Trigonal ScVI6 from first principles

ScVI6 was derived from ScVCl6 (P-31m; itself made from ZrCl3 by substitution) by replacing Cl by I.

How was it computed?
We optimised the atoms and lattice with plane-wave PBE+D3(BJ), keeping the symmetry. We then ran r2SCAN on the result.

Computing times, on virtual CPUs of a shared Intel Xeon (Granite Rapids) server
Method | k-points | One run
PBE+D3(BJ) | 6×6×6 | 3.1 min on 2 CPUs
r2SCAN | 6×6×6 | 2.9 min on 2 CPUs
HSE06 | 4×4×3 | 2.7 min on 6 CPUs
One run is the wall time to compute the 8-atom cell from scratch, at fixed geometry with those k-points, plus any analysis of its bands, orbitals and charges, which differs between methods.

The density of states is a broadened average over interpolated bands, and can be 20% or more from the value at the Fermi level itself. The formation energy's elemental references include the I2 molecule. Bulk ScVI6 was computed with parallel spins. At its relaxed geometry under PBE+D3(BJ), the lower of two antiparallel starts ends within 15 meV per magnetic atom, so the true order is left open.

Where are the atoms?
{"space_group": "P-31m (No. 162)", "abc_angstrom": [7.023, 7.023, 6.668], "angles": [90, 90, 120], "sites": [["I", "6k", 0, 0.3219, 0.2616], ["Sc", "1a", 0, 0, 0], ["V", "1b", 0, 0, 0.5]]}

What does the calculation predict?
Method | Formation energy (eV/atom) | Spin moment per atom (μB) | Volume per atom (Å³) | Density of states at E_F (states/eV per atom)
PBE+D3(BJ) | −1.154 | 0.25 | 35.60 | 0.77
r2SCAN | n/a | 0.25 | n/a | 0.70

It has no band gap in PBE+D3(BJ), and the states at the Fermi level are mainly V d.